Relaxed structures: NaTbSe2

Superlattices of NaTbSe2 and NaInSe2 were built with (0001) interfaces. Each has n planes of Tb and then n of In, and n was varied. Each stands free: its atoms and lattice relaxed, so the two kinds of layer share one in-plane lattice. The two pure crystals are given unstrained, in the same structure.

NaInSe2 (R-3m), relaxed in PBEsol (VASP):
{"group": "R-3m", "cell": {"a": 3.973, "c": 20.916}, "sites": [["In", "3b", 0, 0, 0.5], ["Na", "3a", 0, 0, 0], ["Se", "6c", 0, 0, 0.2403]]}
